Trigonal Ca3Ga3SnGe2H3 from first principles

This crystal was built from CaGaGeH (P3m1) by replacing 33.3% of the Ge by Sn in an ordered pattern.

How was it computed?
The geometry is from PBEsol (VASP, 520 eV cutoff) under symmetry constraints. Single-point runs followed with the hybrid HSE06@PBE (GPAW).

Computing times, on virtual CPUs of a shared server
Method | k-points | One run
PBEsol (VASP) | 5×5×5 | not given
GLLB-SC (GPAW) | 5×5×5 | 8.5 min on 2 CPUs
HSE06@PBE (GPAW) | 3×3×3 | 1.8 min on 2 CPUs
One run is the wall time to compute the 12-atom cell from scratch, at fixed geometry with those k-points, plus any analysis of its bands, orbitals and charges, which differs between methods.

The HSE06@PBE k-mesh misses a band edge, which was reached by a step of 0.54 eV along the PBEsol bands. The thermal expansion is from quasi-harmonic theory to first order, for the perfect crystal. Against 85 measured crystals, PBEsol's mean coefficient was typically 8% off in insulators and 12% in metals, mostly too low, and one time in ten a quarter off or more. The phonons were computed in supercells, with k-meshes of their own. The learned potential's expansion is only a rough guide: typically 10% off PBEsol's, and at times a third or more.

What does the calculation predict?
Property | Method and value
Band gap (eV) | PBEsol gives 0.35, HSE06@PBE gives 0.89
Formation energy (eV/atom) | PBEsol gives −0.464
Volume per atom (Å³) | PBEsol gives 17.85
Mean linear thermal expansion coefficient at 300 K (10⁻⁶/K) | PBEsol gives 16.4

In PBEsol the gap is indirect; the valence edge is mainly H s, Ge p and Sn p; the conduction edge is mainly Ca d and Ga p.

What is known of its stability?
At 0 K, PBEsol finds no imaginary vibration at the zone centre. Its PBEsol energy of mixing from CaGaGeH and CaGaSnH in the P3m1 structure is +6 meV/atom.

Where are the atoms?
The crystal is trigonal (R3). Its primitive cell in extended XYZ format, in Å:
12
Lattice="2.0896 -3.6193 -4.7217 -4.1792 0 -4.7217 2.0896 3.6193 -4.7217" pbc="T T T"
H -0.072 -0.058 -9.747
H 0.086 -0.033 -0.303
H -0.014 0.091 -5.025
Ca 2.011 -1.198 -4.762
Ca 2.136 -1.142 -9.484
Ca 0.032 2.34 -9.484
Ga -0.098 -0.072 -11.474
Ga 0.111 -0.049 -2.03
Ga -0.013 0.121 -6.752
Sn 0 -2.413 -7.424
Ge -2.09 1.206 -7.491
Ge 2.09 1.206 -7.444